Relaxed structures: Zn4TeSe2S

One point defect at a time was put into Zn4TeSe2S: Se-on-S antisite; S-on-Se antisite; Zn interstitial. The perfect cell has 32 atoms. Its lattice was held, and the atoms relaxed.

A neutral Se-on-S antisite in Zn4TeSe2S (P-42m), 32-atom cell, relaxed in PBEsol (VASP):
{"group": "I-42m", "cell": {"a": 11.353, "c": 11.365}, "sites": [["S", "2b", 0, 0, 0.5], ["S", "4c", 0, 0.5, 0], ["Se", "2a", 0, 0, 0], ["Se", "16j", 0.0004, 0.2515, 0.2517], ["Te", "8i", 0.2491, 0.2491, 0.5004], ["Zn", "8i", 0.1168, 0.1168, 0.3746], ["Zn", "8i", 0.1216, 0.1216, 0.8685], ["Zn", "16j", 0.1163, 0.3827, 0.1252]]}

A neutral S-on-Se antisite in Zn4TeSe2S (P-42m), 32-atom cell, relaxed in PBEsol (VASP):
{"group": "I222", "cell": {"a": 11.353, "b": 11.353, "c": 11.365}, "sites": [["S", "2d", 0, 0.5, 0], ["S", "8k", 0.2481, 0.4999, 0.7516], ["Se", "2a", 0, 0, 0], ["Se", "2b", 0, 0.5, 0.5], ["Se", "2c", 0, 0, 0.5], ["Se", "8k", 0.2483, 0.2512, 0.9998], ["Te", "8k", 0.0003, 0.2507, 0.7509], ["Zn", "8k", 0.1273, 0.3869, 0.8805], ["Zn", "8k", 0.1333, 0.1176, 0.6243], ["Zn", "8k", 0.1334, 0.3819, 0.376], ["Zn", "8k", 0.1337, 0.1169, 0.1252]]}

A neutral Zn interstitial in Zn4TeSe2S (P-42m), 32-atom cell, relaxed in PBEsol (VASP):
{"group": "I-42m", "cell": {"a": 11.353, "c": 11.365}, "sites": [["S", "8i", 0.2488, 0.2488, 0.7514], ["Se", "8f", 0, 0.256, 0], ["Se", "8g", 0, 0.2512, 0.5], ["Te", "4d", 0, 0.5, 0.25], ["Te", "4e", 0, 0, 0.2615], ["Zn", "2a", 0, 0, 0], ["Zn", "8i", 0.1335, 0.1335, 0.1286], ["Zn", "8i", 0.1353, 0.1353, 0.62], ["Zn", "16j", 0.1309, 0.3668, 0.3753]]}
